Monoclinic Ta3Nb2N5 from first principles

The starting structure is that of TaN (P-6m2), with 2/5 of the Ta replaced by Nb in one ordered arrangement.

Method
The geometry is from PBEsol (Quantum ESPRESSO, 50 Ry cutoff) under symmetry constraints. Values from the machine-learned potential MACE-MPA-0 follow a separate relaxation.

Computing times, on virtual CPUs of a shared server
Method | k-points | One run
PBEsol (Quantum ESPRESSO) | 11×6×11 | 2.4 min on 16 CPUs
SCAN (VASP) | 11×6×11 | not given
MACE-MPA-0 | n/a | under 1 s on 1 CPU
One run is the wall time to compute the 10-atom cell from scratch, at fixed geometry with those k-points, plus any analysis of its bands, orbitals and charges, which differs between methods.

The density of states is a broadened average over interpolated bands, and can be 20% or more from the value at the Fermi level itself.

Properties
Property | PBEsol | MACE-MPA-0
Formation energy (eV/atom) | −1.370 | −1.095
Volume per atom (Å³) | 10.63 | 10.91
Bulk modulus (GPa) | n/a | 410
Density of states at E_F (states/eV per atom) | 0.06 | n/a

It has no band gap in PBEsol, and the states at the Fermi level are mainly Ta d and Nb d.

Stability
At 0 K, MACE-MPA-0 finds no imaginary vibration in a supercell of 20 atoms.

Structure
Monoclinic, Cm (No. 8), with a = 12.532 Å, b = 2.928 Å, c = 5.824 Å, β = 95.6°
N 2a (0.5324, 0, 0.130), 2a (0.1342, 0, 0.536), 2a (0.7332, 0, 0.931), 2a (0.3336, 0, 0.333), 2a (0.9333, 0, 0.735)
Nb 2a (0.5006, 0, 0.501), 2a (0.6998, 0, 0.301)
Ta 2a (0.8995, 0, 0.101), 2a (0.0998, 0, 0.899), 2a (0.3003, 0, 0.699)